Relaxed structures: KPdO6Br

In KPdO6Br, every O atom was replaced by S or Se. Each began in the structure of KPdO6Br, and the atoms and the lattice relaxed within its symmetry.

KPdO6Br (P312), relaxed in PBEsol (our DFT code):
{"group": "P312", "cell": {"a": 4.999, "c": 6.012}, "sites": [["Br", "1f", "2/3", "1/3", 0.5], ["K", "1a", 0, 0, 0], ["O", "6l", 0.381, 0.0243, 0.6732], ["Pd", "1d", "1/3", "2/3", 0.5]]}

KPdO6Br (P312), relaxed in optB88-vdW (VASP):
{"group": "P312", "cell": {"a": 5.069, "c": 5.945}, "sites": [["Br", "1f", "2/3", "1/3", 0.5], ["K", "1a", 0, 0, 0], ["O", "6l", 0.3798, 0.0218, 0.6786], ["Pd", "1d", "1/3", "2/3", 0.5]]}

KPdO6Br (P312), relaxed in BEEF-vdW (VASP):
{"group": "P312", "cell": {"a": 5.108, "c": 6.114}, "sites": [["Br", "1f", "2/3", "1/3", 0.5], ["K", "1a", 0, 0, 0], ["O", "6l", 0.3834, 0.0253, 0.6737], ["Pd", "1d", "1/3", "2/3", 0.5]]}

KPdO6Br (P312), relaxed in r2SCAN (GPAW):
{"group": "P312", "cell": {"a": 5.021, "c": 6.038}, "sites": [["Br", "1f", "2/3", "1/3", 0.5], ["K", "1a", 0, 0, 0], ["O", "6l", 0.3797, 0.0237, 0.6734], ["Pd", "1d", "1/3", "2/3", 0.5]]}

KPdO6Br (P312), relaxed in LDA (SIESTA):
{"group": "P312", "cell": {"a": 4.986, "c": 5.807}, "sites": [["Br", "1f", "2/3", "1/3", 0.5], ["K", "1a", 0, 0, 0], ["O", "6l", 0.3763, 0.0178, 0.6809], ["Pd", "1d", "1/3", "2/3", 0.5]]}

KPdS6Br (P312), unstable to distortion according to a learned potential, relaxed in optB88-vdW (VASP) (doubtful: it relaxed to a cell whose proportions differ from the given one's by over 8%):
{"group": "P312", "cell": {"a": 5.867, "c": 8.176}, "sites": [["Br", "1f", "2/3", "1/3", 0.5], ["K", "1a", 0, 0, 0], ["Pd", "1d", "1/3", "2/3", 0.5], ["S", "6l", 0.0864, 0.4205, 0.7288]]}

KPdS6Br (P312), unstable to distortion according to a learned potential, relaxed in r2SCAN (GPAW) (doubtful: it relaxed to a cell whose proportions differ from the given one's by over 8%):
{"group": "P312", "cell": {"a": 5.915, "c": 8.336}, "sites": [["Br", "1f", "2/3", "1/3", 0.5], ["K", "1a", 0, 0, 0], ["Pd", "1d", "1/3", "2/3", 0.5], ["S", "6l", 0.1007, 0.4329, 0.7306]]}
